HfMnRhFe (P4222)

HfMnRhFe was built from HfMnRhCo (F-43m) by replacing Co by Fe, then rearranging the Mn and Hf atoms into a pattern of space group P4222.

Structure relaxed by PBEsol in the program Quantum ESPRESSO. Also run on that structure: mBEEF (VASP). Relaxed separately: the machine-learned potential SevenNet-l3i5.

Computing times, on virtual CPUs of a shared Intel Xeon server
Method | k-points | One run
PBEsol (Quantum ESPRESSO) | 5×5×5 | 4.8 min on 16 CPUs
mBEEF (VASP) | 5×5×5 | not given
r2SCAN (VASP) | 5×5×5 | not given
SevenNet-l3i5 | n/a | under 1 s on 1 CPU
PBEsol+DMFT (w2dynamics) | 6×6×6 | not given
One run is the wall time to compute the 16-atom cell from scratch, at fixed geometry with those k-points, plus any analysis of its bands, orbitals and charges, which differs between methods. DMFT's k-points and times are for primitive cells, which can have fewer atoms, and one run covers its bands and all the iterations of its loop.

The formation energy's elemental references include antiferromagnetic fcc Mn. mBEEF is a meta-GGA that was fitted to molecules, solids and adsorption together. The density of states is a broadened average over interpolated bands, and can be 20% or more from the value at the Fermi level itself. The spins were started parallel, and another order may lie lower.

Property | PBEsol | SevenNet-l3i5 | mBEEF
Formation energy (eV/atom) | −0.243 | −0.323 | n/a
Spin moment per atom (μB) | 1.06 | n/a | 1.15
Volume per atom (Å³) | 14.11 | 14.64 | n/a
Bulk modulus (GPa) | n/a | 167 | n/a
Density of states within 0.4 eV of E_F (states/eV per atom) | 0.88 | n/a | 0.69

It has no band gap in PBEsol, and the states at the Fermi level are mainly Fe d and Mn d. Dynamical mean-field theory (PBEsol+DMFT in w2dynamics; U = 6.6 eV and J = 0.82 eV on Fe d; U = 6 eV and J = 0.76 eV on Mn d; U = 4.5 eV and J = 0.67 eV on Rh d) describes the paramagnet at 600 K. Such results depend on U and J. The paramagnet is a bad metal, in which d electrons of Mn scatter too strongly to form quasiparticles, so it has no mass enhancement. It has unscreened d moments of up to 3.6 μB.

At 0 K, SevenNet-l3i5 finds no imaginary vibration at the zone centre. In PBEsol another ordering, of space group F-43m, lies 32 meV/atom lower.

The crystal is tetragonal (P4222). Its primitive cell in extended XYZ format, in Å:
16
Lattice="-6.0871 0 0 0 0 -6.0871 0 -6.092 0" pbc="T T T"
Mn -3.044 -3.046 -3.044
Mn -3.044 0 0
Mn 0 0 0
Mn -3.044 -3.046 0
Hf 0 0 -3.044
Hf 0 -3.046 0
Hf 0 -3.046 -3.044
Hf -3.044 0 -3.044
Fe -1.581 -1.523 -1.463
Fe -1.581 -4.569 -4.624
Fe -4.506 -4.569 -1.463
Fe -4.506 -1.523 -4.624
Rh -4.52 -4.569 -4.611
Rh -4.52 -1.523 -1.476
Rh -1.567 -1.523 -4.611
Rh -1.567 -4.569 -1.476